VHf2S3Se3 (P3m1)

VHf2S3Se3 was modelled from VSn2S3Se3 (P3m1; itself made from SnS2 by substitution) by replacing Sn by Hf.

We optimised the atoms and lattice with plane-wave PBE+D3(BJ) in GPAW, keeping the symmetry.

Computing times, on virtual CPUs of a shared server
Method | k-points | One run
PBE+D3(BJ) (GPAW) | 10×10×2 | 2 min on 4 CPUs
HSE06 (VASP) | 5×5×1 | not given
One run is the wall time to compute the 9-atom cell from scratch, at fixed geometry with those k-points, plus any analysis of its bands, orbitals and charges, which differs between methods.

The density of states is a broadened average over interpolated bands, and can be 20% or more from the value at the Fermi level itself. The orbitals' densities at the program's own Fermi level add up to more than the PBE+D3(BJ) density of states. Two such values in three are over 10% too low, and some by half. The formation energy's elemental references include the S8 molecule. The spins were started parallel, and another order may lie lower.

Property | PBE+D3(BJ)
Formation energy (eV/atom) | −1.268
Spin moment per atom (μB) | 0.11
Volume per atom (Å³) | 21.35
Density of states at E_F (states/eV per atom) | 0.22

It has no band gap in PBE+D3(BJ), and the states at the Fermi level are mainly V d. In VASP, PBE+D3(BJ) converged to another spin state.

Trigonal, P3m1 (No. 156), with a = 3.556 Å, c = 17.549 Å
S 1b (1/3, 2/3, 0.0899), 1c (2/3, 1/3, 0.5789), 1b (1/3, 2/3, 0.7479)
V 1a (0, 0, 0.3341)
Se 1c (2/3, 1/3, 0.2500), 1b (1/3, 2/3, 0.4182), 1c (2/3, 1/3, 0.9110)
Hf 1a (0, 0, 0.0066), 1a (0, 0, 0.6634)